Magnetic moments of Ba5V4NiO15 (Cmmm)

The starting structure is that of Ba5Ti4MoO15 (Cmmm), with Mo replaced by Ni, and Ti replaced by V.

VASP relaxed the atoms and the lattice in PBE+U, with PBE PAW potentials (O, V_pv, Ni_pv, Ba_sv_GW), a 520 eV cutoff, Gaussian smearing of 0.05 eV, U = 3.25 eV on V d, U = 6.2 eV on Ni d and 6×4×4 k-points along the computed cell's own vectors. r2SCAN was run once at that geometry, with no U, from the same starting spins. The spins are collinear and spin–orbit coupling is left out, so no moment has an orbital part. An atom's moment is the part within a sphere round it, so the atoms' moments needn't add up to the cell's. In a test, such moments on V to Ni lay typically 0.2 to 0.4 μB from measured ordered moments. In a test, a search of spin orders like the one below ended with antiparallel spins for three in four known antiferromagnets, and with parallel ones for seven in eight ferromagnets.

Computing times, on virtual CPUs of a shared Intel Xeon server
Method | k-points | Work | Runs | Total CPU time
PBE+U (VASP) | 6×4×4 | 1 cell of 25 atoms, relaxed | 15 | 69 h
r2SCAN (VASP) | 6×4×4 | 1 cell of 25 atoms, fixed geometry | 1 | 3.6 h
A total includes any relaxation, mostly from another method's geometry, and further runs for band edges, spin states, other properties or references, whose cells and meshes can differ.

A machine-learned potential finds that the relaxed structure, once disturbed, distorts and gains about 24 meV per atom or more. In a metal, r2SCAN tends to overstate moments. The PBE+U formation energy is against the pure elements, each relaxed by the same method but with no U on V or Ni. It includes the fitted corrections of Wang et al. (2021) that the Materials Project uses: −0.687 eV for each O, −1.700 eV for each V and −2.541 eV for each Ni. In a test on known compounds, such values lay typically 0.05 eV per atom from measured enthalpies, and over 0.18 in one case of ten. It doesn't show whether the crystal is stable against other compounds.

The crystal is orthorhombic, Cmmm (No. 65), with a = 5.671 Å, b = 28.226 Å, c = 4.024 Å. These and the sites are of the conventional cell, and the computed one has 25 atoms.

Element | Site | Position | Spin moment in PBE+U (μB) | Spin moment in r2SCAN (μB)
O | 8p | 0.2536, 0.1516, 0 | −0.02 | −0.03
O | 8p | 0.2695, 0.0562, 0 | 0.01 | 0.04
O | 4e | 1/4, 1/4, 0 | −0.03 | −0.06
O | 4j | 0, 0.1995, 1/2 | 0.02 | −0.06
O | 4j | 0, 0.3972, 1/2 | 0.00 | −0.01
O | 2d | 0, 0, 1/2 | 0.03 | 0.07
V | 4i | 0, 0.4000, 0 | 0.09 | 0.20
V | 4i | 0, 0.2000, 0 | 1.00 | 0.98
Ni | 2a | 0, 0, 0 | 1.80 | 1.70
Ba | 4j | 0, 0.2987, 1/2 | 0.00 | 0.00
Ba | 4j | 0, 0.0994, 1/2 | 0.00 | 0.00
Ba | 2c | 0, 1/2, 1/2 | 0.00 | 0.00

Property | Method and value
Net spin moment of the 25-atom cell | PBE+U gives 4.00 μB, r2SCAN gives 4.03 μB
Formation energy | PBE+U gives −2.722 eV/atom
Volume | PBE+U gives 12.88 Å³ per atom

In PBE+U the state given has parallel spins, and no gap or one of under 0.1 eV. Its spins started with sizes of 3 μB on V and 1 μB on Ni. The crystal was first relaxed from a start with parallel spins, and two other patterns of signs were then tried at that geometry. The first state is the one given. The nearest other had antiparallel spins that don't cancel, with a net moment of 2.00 μB for this cell, and lay 41 meV per atom of Ni or V above it. An order that wasn't tried may lie lower. The relaxation kept the symmetry of the atoms and their starting spins. Any distortions of under 0.02 Å were then averaged out.